Crystal record: Cd5S4Se (I4/m)

This crystal was derived from Pb5S4Se (I4/m; itself made from PbS by substitution) by replacing Pb by Cd.

Structure relaxed by PBEsol in the program VASP. Also run on that structure: MGGAC (VASP). Relaxed separately: the machine-learned potential PET-OMat-S.

Computing times, on virtual CPUs of a shared Intel Xeon server
Method | k-points | One run
PBEsol (VASP) | 5×5×5 | 2.4 min on 1 CPU
MGGAC (VASP) | 5×5×5 | 5 min on 1 CPU
PET-OMat-S | n/a | under 1 s on 1 CPU
One run is the wall time to compute the 10-atom cell from scratch, at fixed geometry with those k-points, plus any analysis of its bands, orbitals and charges, which differs between methods.

The formation energy's elemental references include the S8 molecule. MGGAC is a meta-GGA whose exchange comes from a model hole and depends on the kinetic energy density alone.

The crystal is tetragonal (I4/m). Its primitive cell in POSCAR format:
Cd5S4Se
1.0
-4.3123 4.3123 2.7309
4.3123 -4.3123 2.7309
4.3123 4.3123 -2.7309
S Se Cd
4 1 5
Direct
0.8011 0.399 0.2001
0.601 0.8011 0.4021
0.399 0.1989 0.5979
0.1989 0.601 0.7999
0 0 0
0.8968 0.6924 0.5892
0.6924 0.1032 0.7956
0.5 0.5 0
0.3076 0.8968 0.2044
0.1032 0.3076 0.4108

Band gap (eV): PBEsol gives 0.00, MGGAC gives 1.27
Formation energy (eV/atom): PBEsol gives −0.517, PET-OMat-S gives −0.502
Volume per atom (Å³): PBEsol gives 20.31, PET-OMat-S gives 21.43
Bulk modulus (GPa): PBEsol gives 81, PET-OMat-S gives 70
Shear modulus (GPa): PBEsol gives 37, PET-OMat-S gives 33
Debye temperature from elasticity (K): PBEsol gives 296, PET-OMat-S gives 283

It has no band gap in PBEsol.

At 0 K, PET-OMat-S finds no imaginary vibration in a supercell of 80 atoms.